Relaxed structures: GaAl

In GaAl, a fraction x of the Al atoms was replaced by Zn. Every composition used one cell of 8 atoms with 4 of these sites, and the atoms and the lattice relaxed.

Ga2AlZn (Cm), relaxed in PBE (VASP):
{"group": "Cm", "cell": {"a": 8.455, "b": 4.236, "c": 4.194, "beta": 90.02}, "sites": [["Al", "2a", 0.3539, 0.5, 0.75], ["Ga", "2a", 0.1434, 0.5, 0.2498], ["Ga", "2a", 0.1532, 0, 0.75], ["Zn", "2a", 0.3495, 0, 0.2502]]}

Ga4AlZn3 (Imm2), relaxed in PBE (VASP):
{"group": "Imm2", "cell": {"a": 4.181, "b": 8.36, "c": 8.455}, "sites": [["Al", "2b", 0, 0.5, 0.3542], ["Ga", "2a", 0, 0, 0.6448], ["Ga", "2b", 0, 0.5, 0.6543], ["Ga", "4d", 0, 0.2476, 0.145], ["Zn", "2a", 0, 0, 0.3534], ["Zn", "4d", 0, 0.25, 0.8516]]}

GaZn (Fmm2), relaxed in PBE (VASP):
{"group": "Fmm2", "cell": {"a": 4.114, "b": 4.13, "c": 8.532}, "sites": [["Ga", "4a", 0, 0, 0.6046], ["Zn", "4a", 0, 0, 0.8954]]}
